Relaxed structures: VW2Si6

A uniaxial stress strained VW2Si6 along [100]. Positive strain is tensile. Indices refer to the conventional cell of the ordered crystal (Immm). On the tetragonal axes of the simpler crystal in which V and W aren't told apart, [100] is of the type <100>. The atoms and the rest of the lattice relaxed, so that the only stress is the imposed one.

VW2Si6 (Immm), relaxed in r2SCAN (VASP):
{"group": "Immm", "cell": {"a": 3.189, "b": 7.786, "c": 9.534}, "sites": [["Si", "4g", 0, 0.33, 0], ["Si", "8l", 0, 0.337, 0.3368], ["V", "2a", 0, 0, 0], ["W", "4i", 0, 0, 0.3339]]}

VW2Si6 (Immm), -0.8% uniaxial strain along [100], relaxed in r2SCAN (VASP):
{"group": "Immm", "cell": {"a": 3.163, "b": 7.793, "c": 9.567}, "sites": [["Si", "4g", 0, 0.3299, 0], ["Si", "8l", 0, 0.337, 0.3367], ["V", "2a", 0, 0, 0], ["W", "4i", 0, 0, 0.3339]]}

VW2Si6 (Immm), -0.8% uniaxial strain along [100], relaxed in PBEsol (GPAW):
{"group": "Immm", "cell": {"a": 3.159, "b": 7.816, "c": 9.557}, "sites": [["Si", "4g", 0, 0.3298, 0], ["Si", "8l", 0, 0.3368, 0.3365], ["V", "2a", 0, 0, 0], ["W", "4i", 0, 0, 0.334]]}

VW2Si6 (Immm), +0.8% uniaxial strain along [100], relaxed in r2SCAN (VASP):
{"group": "Immm", "cell": {"a": 3.214, "b": 7.78, "c": 9.501}, "sites": [["Si", "4g", 0, 0.3302, 0], ["Si", "8l", 0, 0.337, 0.3368], ["V", "2a", 0, 0, 0], ["W", "4i", 0, 0, 0.3338]]}

VW2Si6 (Immm), +0.8% uniaxial strain along [100], relaxed in PBEsol (GPAW):
{"group": "Immm", "cell": {"a": 3.21, "b": 7.803, "c": 9.488}, "sites": [["Si", "4g", 0, 0.33, 0], ["Si", "8l", 0, 0.3368, 0.3365], ["V", "2a", 0, 0, 0], ["W", "4i", 0, 0, 0.3338]]}

VW2Si6 (Immm), +1.6% uniaxial strain along [100], relaxed in r2SCAN (VASP):
{"group": "Immm", "cell": {"a": 3.24, "b": 7.775, "c": 9.469}, "sites": [["Si", "4g", 0, 0.3303, 0], ["Si", "8l", 0, 0.3371, 0.3369], ["V", "2a", 0, 0, 0], ["W", "4i", 0, 0, 0.3337]]}

VW2Si6 (Immm), +1.6% uniaxial strain along [100], relaxed in PBEsol (GPAW):
{"group": "Immm", "cell": {"a": 3.235, "b": 7.797, "c": 9.453}, "sites": [["Si", "4g", 0, 0.3302, 0], ["Si", "8l", 0, 0.3369, 0.3366], ["V", "2a", 0, 0, 0], ["W", "4i", 0, 0, 0.3337]]}

VW2Si6 (Immm), +1.6% uniaxial strain along [100], other dimensions held, relaxed in r2SCAN (VASP):
{"group": "Immm", "cell": {"a": 3.24, "b": 7.786, "c": 9.534}, "sites": [["Si", "4g", 0, 0.3304, 0], ["Si", "8l", 0, 0.3371, 0.3367], ["V", "2a", 0, 0, 0], ["W", "4i", 0, 0, 0.3338]]}

VW2Si6 (Immm), +1.6% uniaxial strain along [100], other dimensions held, relaxed in PBEsol (GPAW):
{"group": "Immm", "cell": {"a": 3.235, "b": 7.809, "c": 9.522}, "sites": [["Si", "4g", 0, 0.3303, 0], ["Si", "8l", 0, 0.3369, 0.3364], ["V", "2a", 0, 0, 0], ["W", "4i", 0, 0, 0.3338]]}
